Relaxed structures: GeSi2N4

In GeSi2N4, a fraction x of the Si atoms was replaced by Sn. Every composition used one cell of 14 atoms with 4 of these sites, and the atoms and the lattice relaxed.

GeSi2N4 (I-42d), relaxed in LDA (CP2K):
{"group": "I-42d", "cell": {"a": 6.488, "c": 6.576}, "sites": [["Ge", "4a", 0, 0, 0], ["N", "16e", 0.0351, 0.7282, 0.4093], ["Si", "8d", 0.1173, 0.25, 0.625]]}

Ge2SnSi3N8 (C2), relaxed in LDA (CP2K):
{"group": "C2", "cell": {"a": 9.395, "b": 6.737, "c": 6.589, "beta": 134.16}, "sites": [["Ge", "4c", 0.1126, 0.1299, 0.3631], ["N", "4c", 0.041, 0.9117, 0.7755], ["N", "4c", 0.0411, 0.3579, 0.8223], ["N", "4c", 0.2162, 0.6554, 0.243], ["N", "4c", 0.2385, 0.5761, 0.7078], ["Si", "2a", 0, 0.5068, 0], ["Si", "4c", 0.2451, 0.8716, 0.1239], ["Sn", "2b", 0, 0.7382, 0.5]]}

GeSnSiN4 (I212121), relaxed in LDA (CP2K):
{"group": "I2_12_12_1", "cell": {"a": 6.722, "b": 6.877, "c": 6.925}, "sites": [["Ge", "4b", 0.25, 0.1501, 0.5], ["N", "8d", 0.0336, 0.0068, 0.959], ["N", "8d", 0.2425, 0.2955, 0.278], ["Si", "4a", 0.1089, 0.5, 0.75], ["Sn", "4c", 0, 0.25, 0.1149]]}

Ge2Sn3SiN8 (C2), relaxed in LDA (CP2K):
{"group": "C2", "cell": {"a": 9.87, "b": 6.992, "c": 6.89, "beta": 133.54}, "sites": [["Ge", "4c", 0.2417, 0.2454, 0.1029], ["N", "4c", 0.0331, 0.2708, 0.7559], ["N", "4c", 0.0356, 0.7499, 0.8238], ["N", "4c", 0.2073, 0.0278, 0.2209], ["N", "4c", 0.2378, 0.9554, 0.7267], ["Si", "2a", 0, 0.8901, 0], ["Sn", "2b", 0, 0.0965, 0.5], ["Sn", "4c", 0.1181, 0.5073, 0.3716]]}

GeSn2N4 (I-42d), relaxed in LDA (CP2K):
{"group": "I-42d", "cell": {"a": 7.234, "c": 6.961}, "sites": [["Ge", "4a", 0, 0, 0], ["N", "16e", 0.0039, 0.7164, 0.3862], ["Sn", "8d", 0.1523, 0.25, 0.625]]}
